Relaxed structures: CsGeBr3

In CsGeBr3, one Ge atom in 7 was replaced by Al, Sb or Bi. All runs used one cell of 35 atoms, in which the atoms and the lattice relaxed.

CsGeBr3 (R3m), relaxed in PBEsol:
{"group": "R3m", "cell": {"a": 7.757, "c": 9.625}, "sites": [["Br", "9b", 0.0064, 0.5032, 0.0092], ["Cs", "3a", 0, 0, 0.0035], ["Ge", "3a", 0, 0, 0.487]]}

Al substituting for Ge in CsGeBr3 (R3m), 1 in 7, spin-polarized, relaxed in PBEsol:
35
Lattice="0.0233 0.0122 -9.465 3.8348 -11.1539 3.1597 -7.7866 -8.9536 -3.1253" pbc="T T T"
Br -3.906 -13.468 -9.36
Br -2.005 -10.061 -9.424
Cs -3.9 -6.714 -9.409
Br -1.973 -3.326 -9.39
Br -5.997 -10.034 -9.3
Ge -3.786 -15.579 -7.858
Al -7.709 -8.911 -7.852
Ge 0.124 -8.847 -7.916
Cs -3.916 -11.16 -6.26
Cs 3.855 -11.142 -6.265
Br -5.989 -7.921 -6.319
Br -1.964 -7.819 -6.277
Br 1.906 -7.819 -6.309
Cs -0.002 -4.452 -6.279
Br -1.988 -14.525 -6.24
Br -0.022 -11.179 -6.234
Br -3.911 -4.518 -6.247
Br -3.979 -18.019 -6.142
Ge -3.781 -6.652 -4.752
Ge 0.095 -13.307 -4.721
Br -2.01 -5.618 -3.161
Br -0.046 -2.143 -3.185
Cs -3.929 -15.657 -3.104
Br -5.914 -12.317 -3.129
Br -2.036 -12.261 -3.056
Br -3.928 -8.987 -3.066
Cs -0.014 -8.927 -3.12
Br 1.882 -5.543 -3.11
Br 1.949 -12.236 -3.015
Ge -3.814 -11.107 -1.558
Ge 0.097 -4.377 -1.611
Br 1.958 -10.111 -0.025
Br -0.025 -6.714 0.024
Br -2.027 -16.766 0.096
Cs -0.044 -13.394 0.051

Sb substituting for Ge in CsGeBr3 (R3m), 1 in 7, relaxed in PBEsol:
{"group": "R3", "cell": {"a": 20.599, "c": 9.521}, "sites": [["Br", "9b", 0.0001, 0.4998, 0.9957], ["Br", "9b", 0.0242, 0.1213, 0.3264], ["Br", "9b", 0.0243, 0.6192, 0.3301], ["Br", "9b", 0.071, 0.8564, 0.9964], ["Br", "9b", 0.0716, 0.3577, 0.9952], ["Br", "9b", 0.1211, 0.0971, 0.6657], ["Br", "9b", 0.1901, 0.4519, 0.6625], ["Cs", "3a", 0, 0, 0.996], ["Cs", "9b", 0.0481, 0.2404, 0.6644], ["Cs", "9b", 0.1409, 0.7146, 0.9949], ["Ge", "9b", 0.0499, 0.2416, 0.1588], ["Ge", "9b", 0.1419, 0.7164, 0.5038], ["Sb", "3a", 0, 0, 0.4967]]}

Bi substituting for Ge in CsGeBr3 (R3m), 1 in 7, relaxed in PBEsol:
{"group": "R3", "cell": {"a": 20.662, "c": 9.557}, "sites": [["Bi", "3a", 0, 0, 0.4965], ["Br", "9b", 0, 0.5, 0.9962], ["Br", "9b", 0.0243, 0.1228, 0.324], ["Br", "9b", 0.0244, 0.6197, 0.3318], ["Br", "9b", 0.0713, 0.3577, 0.9941], ["Br", "9b", 0.0714, 0.8562, 0.9966], ["Br", "9b", 0.1228, 0.0985, 0.6686], ["Br", "9b", 0.1896, 0.4514, 0.6627], ["Cs", "3a", 0, 0, 0.9964], ["Cs", "9b", 0.0479, 0.2407, 0.6646], ["Cs", "9b", 0.1406, 0.7145, 0.9949], ["Ge", "9b", 0.0508, 0.2428, 0.1552], ["Ge", "9b", 0.1413, 0.7173, 0.505]]}
